Relaxed structures: UO3

Films of UO3 with (10-10) faces were cut to different thicknesses. Each has the bulk's composition, and bare surfaces. The in-plane lattice was held at the bulk's, and all atoms relaxed.

UO3 (P-3m1), relaxed in r2SCAN+D3(BJ):
{"group": "P-3m1", "cell": {"a": 3.776, "c": 4.113}, "sites": [["O", "1b", 0, 0, 0.5], ["O", "2d", "1/3", "2/3", 0.1163], ["U", "1a", 0, 0, 0]]}

The (10-10) surface of UO3 (P-3m1), 9.8 Å film, relaxed in HSE06:
12
Lattice="3.7607 0 0 0 4.0825 0 0 0 21.6867" pbc="T T F"
O 0 0.076 6.513
O 1.88 1.975 7.405
U 1.88 3.997 7.581
O 0 3.549 8.729
O 1.88 0.463 9.728
U 0 0 10.843
O 0 2.041 10.843
O 1.88 3.62 11.959
O 0 0.534 12.957
U 1.88 0.085 14.106
O 1.88 2.108 14.281
O 0 4.007 15.174

The (10-10) surface of UO3 (P-3m1), 9.8 Å film, relaxed in PBEsol:
12
Lattice="3.7615 0 0 0 4.1156 0 0 0 21.6867" pbc="T T F"
O 0 0.076 6.499
O 1.881 1.975 7.396
U 1.881 4.024 7.577
O 0 3.558 8.727
O 1.881 0.48 9.728
U 0 0 10.843
O 0 2.058 10.843
O 1.881 3.636 11.959
O 0 0.557 12.96
U 1.881 0.091 14.11
O 1.881 2.141 14.29
O 0 4.04 15.188

The (10-10) surface of UO3 (P-3m1), 9.8 Å film, relaxed in r2SCAN:
12
Lattice="3.7855 0 0 0 4.1211 0 0 0 21.6867" pbc="T T F"
O 0 0.076 6.478
O 1.893 1.981 7.374
U 1.893 4.032 7.558
O 0 3.567 8.715
O 1.893 0.479 9.721
U 0 0 10.843
O 0 2.061 10.843
O 1.893 3.642 11.966
O 0 0.554 12.972
U 1.893 0.089 14.128
O 1.893 2.14 14.312
O 0 4.045 15.209

The (10-10) surface of UO3 (P-3m1), 9.8 Å film, relaxed in r2SCAN+D3(BJ):
12
Lattice="3.776 0 0 0 4.1134 0 0 0 21.6867" pbc="T T F"
O 0 0.069 6.477
O 1.888 1.969 7.374
U 1.888 4.016 7.56
O 0 3.551 8.715
O 1.888 0.48 9.722
U 0 0 10.843
O 0 2.057 10.843
O 1.888 3.633 11.965
O 0 0.563 12.971
U 1.888 0.097 14.127
O 1.888 2.145 14.313
O 0 4.045 15.21

The (10-10) surface of UO3 (P-3m1), 13.0 Å film, relaxed in HSE06:
16
Lattice="3.7607 0 0 0 4.0825 0 0 0 24.9442" pbc="T T F"
O 0 0.087 6.539
O 1.88 1.992 7.379
U 1.88 3.999 7.59
O 0 3.513 8.761
O 1.88 0.52 9.688
U 0 0.022 10.839
O 0 2.029 10.918
O 1.88 3.678 11.886
O 0 0.405 13.058
O 1.88 2.053 14.026
U 1.88 4.061 14.105
O 0 3.563 15.256
O 1.88 0.569 16.183
U 0 0.083 17.354
O 0 2.09 17.566
O 1.88 3.995 18.405

The (10-10) surface of UO3 (P-3m1), 13.0 Å film, relaxed in PBEsol:
16
Lattice="3.7615 0 0 0 4.1156 0 0 0 24.9442" pbc="T T F"
O 0 0.074 6.515
O 1.881 1.975 7.376
U 1.881 4.02 7.582
O 0 3.53 8.747
O 1.881 0.518 9.699
U 0 0.013 10.84
O 0 2.051 10.908
O 1.881 3.678 11.897
O 0 0.438 13.048
O 1.881 2.064 14.036
U 1.881 4.103 14.104
O 0 3.598 15.246
O 1.881 0.586 16.197
U 0 0.095 17.362
O 0 2.14 17.569
O 1.881 4.041 18.43

The (10-10) surface of UO3 (P-3m1), 13.0 Å film, relaxed in r2SCAN:
16
Lattice="3.7855 0 0 0 4.1211 0 0 0 24.9442" pbc="T T F"
O 0 0.077 6.489
O 1.893 1.986 7.336
U 1.893 4.028 7.555
O 0 3.53 8.732
O 1.893 0.53 9.674
U 0 0.019 10.829
O 0 2.056 10.914
O 1.893 3.701 11.886
O 0 0.42 13.058
O 1.893 2.065 14.03
U 1.893 4.102 14.115
O 0 3.591 15.27
O 1.893 0.591 16.212
U 0 0.093 17.389
O 0 2.136 17.609
O 1.893 4.044 18.455

The (10-10) surface of UO3 (P-3m1), 13.0 Å film, relaxed in r2SCAN+D3(BJ):
16
Lattice="3.776 0 0 0 4.1134 0 0 0 24.9442" pbc="T T F"
O 0 0.067 6.492
O 1.888 1.972 7.339
U 1.888 4.011 7.56
O 0 3.514 8.735
O 1.888 0.531 9.678
U 0 0.019 10.832
O 0 2.052 10.919
O 1.888 3.689 11.887
O 0 0.424 13.057
O 1.888 2.062 14.025
U 1.888 4.094 14.113
O 0 3.582 15.266
O 1.888 0.6 16.209
U 0 0.102 17.384
O 0 2.142 17.606
O 1.888 4.046 18.453

The (10-10) surface of UO3 (P-3m1), 16.3 Å film, relaxed in HSE06:
20
Lattice="3.7607 0 0 0 4.0825 0 0 0 28.2018" pbc="T T F"
O 0 0.081 6.53
O 1.88 1.984 7.388
U 1.88 3.996 7.587
O 0 3.523 8.75
O 1.88 0.499 9.701
U 0 0.013 10.84
O 0 2.03 10.893
O 1.88 3.651 11.907
O 0 0.445 13.022
U 1.88 0 14.101
O 1.88 2.041 14.101
O 0 3.638 15.18
O 1.88 0.431 16.295
O 0 2.052 17.309
U 0 4.07 17.362
O 1.88 3.584 18.501
O 0 0.559 19.452
U 1.88 0.086 20.615
O 1.88 2.098 20.814
O 0 4.001 21.672

The (10-10) surface of UO3 (P-3m1), 16.3 Å film, relaxed in PBEsol:
20
Lattice="3.7615 0 0 0 4.1156 0 0 0 28.2018" pbc="T T F"
O 0 0.075 6.509
O 1.881 1.975 7.381
U 1.881 4.022 7.58
O 0 3.538 8.74
O 1.881 0.507 9.707
U 0 0.009 10.841
O 0 2.052 10.888
O 1.881 3.659 11.91
O 0 0.469 13.02
U 1.881 0 14.101
O 1.881 2.058 14.101
O 0 3.647 15.182
O 1.881 0.457 16.291
O 0 2.064 17.314
U 0 4.107 17.361
O 1.881 3.609 18.495
O 0 0.577 19.461
U 1.881 0.094 20.622
O 1.881 2.14 20.82
O 0 4.041 21.692

The (10-10) surface of UO3 (P-3m1), 16.3 Å film, relaxed in r2SCAN:
20
Lattice="3.7855 0 0 0 4.1211 0 0 0 28.2018" pbc="T T F"
O 0 0.077 6.471
O 1.893 1.984 7.334
U 1.893 4.03 7.542
O 0 3.542 8.711
O 1.893 0.513 9.675
U 0 0.013 10.819
O 0 2.056 10.876
O 1.893 3.676 11.894
O 0 0.461 13.014
U 1.893 0 14.101
O 1.893 2.061 14.101
O 0 3.66 15.188
O 1.893 0.445 16.308
O 0 2.065 17.326
U 0 4.108 17.382
O 1.893 3.608 18.527
O 0 0.579 19.49
U 1.893 0.091 20.66
O 1.893 2.137 20.868
O 0 4.044 21.731

The (10-10) surface of UO3 (P-3m1), 16.3 Å film, relaxed in r2SCAN+D3(BJ):
20
Lattice="3.776 0 0 0 4.1134 0 0 0 28.2018" pbc="T T F"
O 0 0.069 6.478
O 1.888 1.972 7.341
U 1.888 4.014 7.551
O 0 3.526 8.719
O 1.888 0.515 9.683
U 0 0.012 10.826
O 0 2.052 10.884
O 1.888 3.662 11.898
O 0 0.467 13.016
U 1.888 0 14.101
O 1.888 2.057 14.101
O 0 3.647 15.185
O 1.888 0.451 16.304
O 0 2.062 17.318
U 0 4.102 17.376
O 1.888 3.598 18.519
O 0 0.588 19.483
U 1.888 0.099 20.651
O 1.888 2.142 20.861
O 0 4.044 21.724

The (10-10) surface of UO3 (P-3m1), 19.5 Å film, relaxed in HSE06:
24
Lattice="3.7607 0 0 0 4.0825 0 0 0 31.4593" pbc="T T F"
O 0 0.077 6.532
O 1.88 1.979 7.386
U 1.88 3.993 7.588
O 0 3.517 8.752
O 1.88 0.498 9.699
U 0 0.01 10.84
O 0 2.026 10.9
O 1.88 3.654 11.902
O 0 0.432 13.031
O 1.88 2.042 14.079
U 1.88 4.076 14.102
O 0 3.612 15.198
O 1.88 0.47 16.261
U 0 0.007 17.357
O 0 2.041 17.38
O 1.88 3.651 18.428
O 0 0.428 19.557
O 1.88 2.056 20.56
U 1.88 4.073 20.619
O 0 3.585 21.76
O 1.88 0.565 22.707
U 0 0.09 23.871
O 0 2.103 24.073
O 1.88 4.005 24.927

The (10-10) surface of UO3 (P-3m1), 19.5 Å film, relaxed in PBEsol:
24
Lattice="3.7615 0 0 0 4.1156 0 0 0 31.4593" pbc="T T F"
O 0 0.076 6.511
O 1.881 1.976 7.38
U 1.881 4.022 7.581
O 0 3.536 8.742
O 1.881 0.51 9.704
U 0 0.01 10.84
O 0 2.052 10.893
O 1.881 3.664 11.906
O 0 0.46 13.027
O 1.881 2.058 14.083
U 1.881 4.111 14.101
O 0 3.628 15.195
O 1.881 0.488 16.264
U 0 0.004 17.358
O 0 2.057 17.376
O 1.881 3.656 18.432
O 0 0.452 19.553
O 1.881 2.064 20.566
U 1.881 4.105 20.619
O 0 3.606 21.755
O 1.881 0.579 22.717
U 0 0.094 23.879
O 0 2.14 24.08
O 1.881 4.04 24.948

The (10-10) surface of UO3 (P-3m1), 19.5 Å film, relaxed in r2SCAN:
24
Lattice="3.7855 0 0 0 4.1211 0 0 0 31.4593" pbc="T T F"
O 0 0.079 6.463
O 1.893 1.986 7.321
U 1.893 4.031 7.532
O 0 3.541 8.704
O 1.893 0.519 9.662
U 0 0.016 10.809
O 0 2.057 10.874
O 1.893 3.683 11.879
O 0 0.451 13.013
O 1.893 2.061 14.066
U 1.893 4.116 14.091
O 0 3.634 15.194
O 1.893 0.487 16.265
U 0 0.005 17.368
O 0 2.06 17.393
O 1.893 3.67 18.446
O 0 0.438 19.581
O 1.893 2.064 20.586
U 1.893 4.105 20.65
O 0 3.602 21.797
O 1.893 0.58 22.756
U 0 0.09 23.927
O 0 2.135 24.138
O 1.893 4.042 24.997

The (10-10) surface of UO3 (P-3m1), 19.5 Å film, relaxed in r2SCAN+D3(BJ):
24
Lattice="3.776 0 0 0 4.1134 0 0 0 31.4593" pbc="T T F"
O 0 0.07 6.474
O 1.888 1.973 7.331
U 1.888 4.014 7.546
O 0 3.521 8.716
O 1.888 0.521 9.672
U 0 0.014 10.818
O 0 2.051 10.886
O 1.888 3.669 11.885
O 0 0.454 13.018
O 1.888 2.056 14.069
U 1.888 4.107 14.094
O 0 3.621 15.195
O 1.888 0.493 16.264
U 0 0.006 17.365
O 0 2.057 17.39
O 1.888 3.659 18.441
O 0 0.445 19.574
O 1.888 2.062 20.573
U 1.888 4.1 20.641
O 0 3.593 21.787
O 1.888 0.592 22.743
U 0 0.099 23.914
O 0 2.141 24.129
O 1.888 4.043 24.985
